Relaxed structures: TaAg2Cu3

Hydrostatic pressure was applied to TaAg2Cu3. The atoms and the lattice relaxed at each pressure.

TaAg2Cu3 (P4mm), relaxed in LDA (GPAW):
{"group": "P4mm", "cell": {"a": 2.766, "c": 10.76}, "sites": [["Ag", "1a", 0, 0, 0.3101], ["Ag", "1b", 0.5, 0.5, 0.8453], ["Cu", "1a", 0, 0, 0.0107], ["Cu", "1a", 0, 0, 0.679], ["Cu", "1b", 0.5, 0.5, 0.1441], ["Ta", "1b", 0.5, 0.5, 0.5108]]}

TaAg2Cu3 (P4mm), relaxed in r2SCAN+D3(BJ)-ATM (our DFT code):
{"group": "P4mm", "cell": {"a": 2.804, "c": 10.936}, "sites": [["Ag", "1a", 0, 0, 0.3094], ["Ag", "1b", 0.5, 0.5, 0.8455], ["Cu", "1a", 0, 0, 0.0119], ["Cu", "1a", 0, 0, 0.6784], ["Cu", "1b", 0.5, 0.5, 0.1431], ["Ta", "1b", 0.5, 0.5, 0.5117]]}

TaAg2Cu3 (P4mm), relaxed in TM (VASP):
{"group": "P4mm", "cell": {"a": 2.8, "c": 10.877}, "sites": [["Ag", "1a", 0, 0, 0.3093], ["Ag", "1b", 0.5, 0.5, 0.8455], ["Cu", "1a", 0, 0, 0.011], ["Cu", "1a", 0, 0, 0.6794], ["Cu", "1b", 0.5, 0.5, 0.1434], ["Ta", "1b", 0.5, 0.5, 0.5114]]}

TaAg2Cu3 (P4mm), relaxed in HSEsol+SOC (our DFT code):
{"group": "P4mm", "cell": {"a": 2.803, "c": 10.909}, "sites": [["Ag", "1a", 0, 0, 0.3106], ["Ag", "1b", 0.5, 0.5, 0.8444], ["Cu", "1a", 0, 0, 0.0107], ["Cu", "1a", 0, 0, 0.6781], ["Cu", "1b", 0.5, 0.5, 0.1451], ["Ta", "1b", 0.5, 0.5, 0.5111]]}

TaAg2Cu3 (P4mm), at 4 GPa, relaxed in r2SCAN (our DFT code):
{"group": "P4mm", "cell": {"a": 2.789, "c": 10.879}, "sites": [["Ag", "1a", 0, 0, 0.3091], ["Ag", "1b", 0.5, 0.5, 0.8456], ["Cu", "1a", 0, 0, 0.0118], ["Cu", "1a", 0, 0, 0.6788], ["Cu", "1b", 0.5, 0.5, 0.1431], ["Ta", "1b", 0.5, 0.5, 0.5116]]}

TaAg2Cu3 (P4mm), at 4 GPa, relaxed in PBEsol (our DFT code):
{"group": "P4mm", "cell": {"a": 2.771, "c": 10.804}, "sites": [["Ag", "1a", 0, 0, 0.31], ["Ag", "1b", 0.5, 0.5, 0.8453], ["Cu", "1a", 0, 0, 0.0109], ["Cu", "1a", 0, 0, 0.6789], ["Cu", "1b", 0.5, 0.5, 0.1441], ["Ta", "1b", 0.5, 0.5, 0.5108]]}

TaAg2Cu3 (P4mm), at 4 GPa, relaxed in r2SCAN+D3(BJ)-ATM (our DFT code):
{"group": "P4mm", "cell": {"a": 2.784, "c": 10.823}, "sites": [["Ag", "1a", 0, 0, 0.3089], ["Ag", "1b", 0.5, 0.5, 0.8457], ["Cu", "1a", 0, 0, 0.0116], ["Cu", "1a", 0, 0, 0.6793], ["Cu", "1b", 0.5, 0.5, 0.143], ["Ta", "1b", 0.5, 0.5, 0.5115]]}

TaAg2Cu3 (P4mm), at 4 GPa, relaxed in TM (VASP):
{"group": "P4mm", "cell": {"a": 2.78, "c": 10.769}, "sites": [["Ag", "1a", 0, 0, 0.3087], ["Ag", "1b", 0.5, 0.5, 0.8456], ["Cu", "1a", 0, 0, 0.011], ["Cu", "1a", 0, 0, 0.6799], ["Cu", "1b", 0.5, 0.5, 0.1438], ["Ta", "1b", 0.5, 0.5, 0.511]]}

TaAg2Cu3 (P4mm), at 4 GPa, relaxed in HSEsol+SOC (our DFT code):
{"group": "P4mm", "cell": {"a": 2.783, "c": 10.78}, "sites": [["Ag", "1a", 0, 0, 0.3098], ["Ag", "1b", 0.5, 0.5, 0.8448], ["Cu", "1a", 0, 0, 0.0107], ["Cu", "1a", 0, 0, 0.679], ["Cu", "1b", 0.5, 0.5, 0.1447], ["Ta", "1b", 0.5, 0.5, 0.5109]]}

TaAg2Cu3 (P4mm), at 4 GPa, relaxed in HSE06 (our DFT code):
{"group": "P4mm", "cell": {"a": 2.807, "c": 10.992}, "sites": [["Ag", "1a", 0, 0, 0.3112], ["Ag", "1b", 0.5, 0.5, 0.844], ["Cu", "1a", 0, 0, 0.0107], ["Cu", "1a", 0, 0, 0.6776], ["Cu", "1b", 0.5, 0.5, 0.1456], ["Ta", "1b", 0.5, 0.5, 0.5109]]}

TaAg2Cu3 (P4mm), at 8 GPa, relaxed in r2SCAN (our DFT code):
{"group": "P4mm", "cell": {"a": 2.77, "c": 10.778}, "sites": [["Ag", "1a", 0, 0, 0.3087], ["Ag", "1b", 0.5, 0.5, 0.8458], ["Cu", "1a", 0, 0, 0.0115], ["Cu", "1a", 0, 0, 0.6796], ["Cu", "1b", 0.5, 0.5, 0.1431], ["Ta", "1b", 0.5, 0.5, 0.5114]]}

TaAg2Cu3 (P4mm), at 8 GPa, relaxed in PBEsol (our DFT code):
{"group": "P4mm", "cell": {"a": 2.753, "c": 10.712}, "sites": [["Ag", "1a", 0, 0, 0.3096], ["Ag", "1b", 0.5, 0.5, 0.8455], ["Cu", "1a", 0, 0, 0.0108], ["Cu", "1a", 0, 0, 0.6795], ["Cu", "1b", 0.5, 0.5, 0.144], ["Ta", "1b", 0.5, 0.5, 0.5107]]}

TaAg2Cu3 (P4mm), at 8 GPa, relaxed in LDA (GPAW):
{"group": "P4mm", "cell": {"a": 2.731, "c": 10.585}, "sites": [["Ag", "1a", 0, 0, 0.3094], ["Ag", "1b", 0.5, 0.5, 0.8456], ["Cu", "1a", 0, 0, 0.0104], ["Cu", "1a", 0, 0, 0.6801], ["Cu", "1b", 0.5, 0.5, 0.144], ["Ta", "1b", 0.5, 0.5, 0.5105]]}

TaAg2Cu3 (P4mm), at 8 GPa, relaxed in r2SCAN+D3(BJ)-ATM (our DFT code):
{"group": "P4mm", "cell": {"a": 2.765, "c": 10.727}, "sites": [["Ag", "1a", 0, 0, 0.3085], ["Ag", "1b", 0.5, 0.5, 0.8459], ["Cu", "1a", 0, 0, 0.0114], ["Cu", "1a", 0, 0, 0.6799], ["Cu", "1b", 0.5, 0.5, 0.1429], ["Ta", "1b", 0.5, 0.5, 0.5113]]}

TaAg2Cu3 (P4mm), at 8 GPa, relaxed in HSEsol+SOC (our DFT code):
{"group": "P4mm", "cell": {"a": 2.765, "c": 10.672}, "sites": [["Ag", "1a", 0, 0, 0.3092], ["Ag", "1b", 0.5, 0.5, 0.8452], ["Cu", "1a", 0, 0, 0.0106], ["Cu", "1a", 0, 0, 0.6798], ["Cu", "1b", 0.5, 0.5, 0.1444], ["Ta", "1b", 0.5, 0.5, 0.5108]]}

TaAg2Cu3 (P4mm), at 8 GPa, relaxed in HSE06 (our DFT code):
{"group": "P4mm", "cell": {"a": 2.788, "c": 10.854}, "sites": [["Ag", "1a", 0, 0, 0.3103], ["Ag", "1b", 0.5, 0.5, 0.8446], ["Cu", "1a", 0, 0, 0.0106], ["Cu", "1a", 0, 0, 0.6787], ["Cu", "1b", 0.5, 0.5, 0.1451], ["Ta", "1b", 0.5, 0.5, 0.5107]]}

TaAg2Cu3 (P4mm), at 16 GPa, relaxed in r2SCAN (our DFT code):
{"group": "P4mm", "cell": {"a": 2.737, "c": 10.615}, "sites": [["Ag", "1a", 0, 0, 0.3081], ["Ag", "1b", 0.5, 0.5, 0.8461], ["Cu", "1a", 0, 0, 0.0112], ["Cu", "1a", 0, 0, 0.6806], ["Cu", "1b", 0.5, 0.5, 0.143], ["Ta", "1b", 0.5, 0.5, 0.511]]}

TaAg2Cu3 (P4mm), at 16 GPa, relaxed in PBEsol (our DFT code):
{"group": "P4mm", "cell": {"a": 2.721, "c": 10.559}, "sites": [["Ag", "1a", 0, 0, 0.309], ["Ag", "1b", 0.5, 0.5, 0.8458], ["Cu", "1a", 0, 0, 0.0106], ["Cu", "1a", 0, 0, 0.6804], ["Cu", "1b", 0.5, 0.5, 0.1438], ["Ta", "1b", 0.5, 0.5, 0.5104]]}

TaAg2Cu3 (P4mm), at 16 GPa, relaxed in LDA (GPAW):
{"group": "P4mm", "cell": {"a": 2.702, "c": 10.447}, "sites": [["Ag", "1a", 0, 0, 0.3089], ["Ag", "1b", 0.5, 0.5, 0.8458], ["Cu", "1a", 0, 0, 0.0102], ["Cu", "1a", 0, 0, 0.6808], ["Cu", "1b", 0.5, 0.5, 0.1439], ["Ta", "1b", 0.5, 0.5, 0.5103]]}

TaAg2Cu3 (P4mm), at 16 GPa, relaxed in r2SCAN+D3(BJ)-ATM (our DFT code):
{"group": "P4mm", "cell": {"a": 2.733, "c": 10.571}, "sites": [["Ag", "1a", 0, 0, 0.308], ["Ag", "1b", 0.5, 0.5, 0.8462], ["Cu", "1a", 0, 0, 0.0111], ["Cu", "1a", 0, 0, 0.6809], ["Cu", "1b", 0.5, 0.5, 0.1429], ["Ta", "1b", 0.5, 0.5, 0.511]]}

TaAg2Cu3 (P4mm), at 16 GPa, relaxed in TM (VASP):
{"group": "P4mm", "cell": {"a": 2.729, "c": 10.548}, "sites": [["Ag", "1a", 0, 0, 0.3079], ["Ag", "1b", 0.5, 0.5, 0.8461], ["Cu", "1a", 0, 0, 0.011], ["Cu", "1a", 0, 0, 0.6813], ["Cu", "1b", 0.5, 0.5, 0.1433], ["Ta", "1b", 0.5, 0.5, 0.5105]]}

TaAg2Cu3 (P4mm), at 16 GPa, relaxed in HSEsol+SOC (our DFT code):
{"group": "P4mm", "cell": {"a": 2.734, "c": 10.501}, "sites": [["Ag", "1a", 0, 0, 0.3084], ["Ag", "1b", 0.5, 0.5, 0.8456], ["Cu", "1a", 0, 0, 0.0105], ["Cu", "1a", 0, 0, 0.6809], ["Cu", "1b", 0.5, 0.5, 0.144], ["Ta", "1b", 0.5, 0.5, 0.5106]]}

TaAg2Cu3 (P4mm), at 16 GPa, relaxed in HSE06 (our DFT code):
{"group": "P4mm", "cell": {"a": 2.754, "c": 10.652}, "sites": [["Ag", "1a", 0, 0, 0.3092], ["Ag", "1b", 0.5, 0.5, 0.8452], ["Cu", "1a", 0, 0, 0.0105], ["Cu", "1a", 0, 0, 0.68], ["Cu", "1b", 0.5, 0.5, 0.1445], ["Ta", "1b", 0.5, 0.5, 0.5105]]}
